Relaxed structures: YAlO3

The outermost plane of O on both faces of a (010) film of YAlO3 was replaced by S or Se. The film has 20 atoms in its cell. They relaxed, at the in-plane lattice that an earlier step gave it.

A (010) film of YAlO3, about 11 Å thick (on the ordered crystal's own axes), relaxed in PBEsol (our DFT code):
20
Lattice="5.5091 0 0 0 3.4735 0 0 0 23.4041" pbc="T T F"
O 1.348 1.737 6.776
O 3.482 0 7.151
Y 0.176 0 7.364
Al 2.962 1.737 7.656
O 4.779 1.737 8.595
O 2.15 1.737 9.321
Al 0.273 1.737 10.089
O 0.543 0 10.381
Y 2.827 0 10.698
O 4.374 1.737 11.366
O 1.62 1.737 12.038
Y 0.073 0 12.706
O 3.298 0 13.024
Al 3.027 1.737 13.315
O 4.905 1.737 14.083
O 2.025 1.737 14.81
Al 0.208 1.737 15.748
Y 2.931 0 16.04
O 0.728 0 16.253
O 4.103 1.737 16.628

A (010) film of YAlO3, about 11 Å thick (on the ordered crystal's own axes), relaxed in r2SCAN (GPAW):
20
Lattice="5.5091 0 0 0 3.4735 0 0 0 23.4041" pbc="T T F"
O 1.354 1.737 6.733
O 3.473 0 7.129
Y 0.177 0 7.316
Al 2.957 1.737 7.63
O 4.789 1.737 8.561
O 2.151 1.737 9.295
Al 0.262 1.737 10.06
O 0.546 0 10.369
Y 2.827 0 10.695
O 4.381 1.737 11.344
O 1.626 1.737 12.06
Y 0.072 0 12.71
O 3.301 0 13.035
Al 3.016 1.737 13.344
O 4.906 1.737 14.109
O 2.034 1.737 14.843
Al 0.203 1.737 15.774
Y 2.932 0 16.088
O 0.718 0 16.275
O 4.109 1.737 16.671

A (010) film of YAlO3, about 11 Å thick (on the ordered crystal's own axes), with S for the outermost O, relaxed in PBEsol (our DFT code):
20
Lattice="5.5091 0 0 0 3.4735 0 0 0 22.8537" pbc="T T F"
S 1.155 1.737 5.661
Al 2.981 1.737 6.934
O 3.608 0 7.027
Y 0.39 0 7.57
O 2.061 1.737 8.549
O 4.728 1.737 8.591
Y 3.271 0 9.507
O 0.573 0 9.962
Al 0.209 1.737 10.302
O 3.941 1.737 10.968
O 1.187 1.737 11.885
Al 2.964 1.737 12.552
O 3.328 0 12.892
Y 0.516 0 13.347
O 1.974 1.737 14.262
O 4.815 1.737 14.304
Y 3.144 0 15.284
O 0.854 0 15.827
Al 0.226 1.737 15.919
S 3.909 1.737 17.193

A (010) film of YAlO3, about 11 Å thick (on the ordered crystal's own axes), with S for the outermost O, relaxed in r2SCAN (GPAW):
20
Lattice="5.5091 0 0 0 3.4735 0 0 0 22.8537" pbc="T T F"
S 1.099 1.737 5.537
Al 2.948 1.737 6.742
O 3.623 0 6.891
Y 0.38 0 7.508
O 2.097 1.737 8.37
O 4.784 1.737 8.598
Y 3.201 0 9.412
O 0.714 0 9.942
Al 0.189 1.737 10.313
O 3.882 1.737 10.921
O 1.127 1.737 11.933
Al 2.943 1.737 12.541
O 3.469 0 12.911
Y 0.446 0 13.442
O 2.03 1.737 14.256
O 4.852 1.737 14.483
Y 3.134 0 15.345
O 0.868 0 15.963
Al 0.194 1.737 16.111
S 3.854 1.737 17.317

A (010) film of YAlO3, about 11 Å thick (on the ordered crystal's own axes), with Se for the outermost O, relaxed in PBEsol (our DFT code):
20
Lattice="5.5091 0 0 0 3.4735 0 0 0 22.8537" pbc="T T F"
Se 0.798 1.737 5.494
Al 2.733 1.737 6.825
O 3.445 0 7.052
Y 0.162 0 7.665
O 1.823 1.737 8.389
O 4.574 1.737 8.977
Y 2.996 0 9.582
O 0.731 0 9.952
Al 0.514 1.737 10.296
O 2.385 1.737 10.987
O 5.139 1.737 11.866
Al 3.269 1.737 12.557
O 3.486 0 12.902
Y 0.242 0 13.272
O 1.82 1.737 13.876
O 4.577 1.737 14.464
Y 2.917 0 15.188
O 0.69 0 15.802
Al 5.488 1.737 16.029
Se 3.553 1.737 17.359

A (010) film of YAlO3, about 11 Å thick (on the ordered crystal's own axes), with Se for the outermost O, relaxed in r2SCAN (GPAW):
20
Lattice="5.5091 0 0 0 3.4735 0 0 0 22.8537" pbc="T T F"
Se 0.8 1.737 5.451
Al 2.731 1.737 6.774
O 3.449 0 7.004
Y 0.164 0 7.634
O 1.838 1.737 8.345
O 4.58 1.737 8.975
Y 2.993 0 9.562
O 0.73 0 9.943
Al 0.498 1.737 10.303
O 2.379 1.737 10.981
O 5.134 1.737 11.873
Al 3.252 1.737 12.551
O 3.485 0 12.911
Y 0.238 0 13.291
O 1.825 1.737 13.879
O 4.592 1.737 14.509
Y 2.919 0 15.219
O 0.694 0 15.849
Al 5.485 1.737 16.08
Se 3.555 1.737 17.402
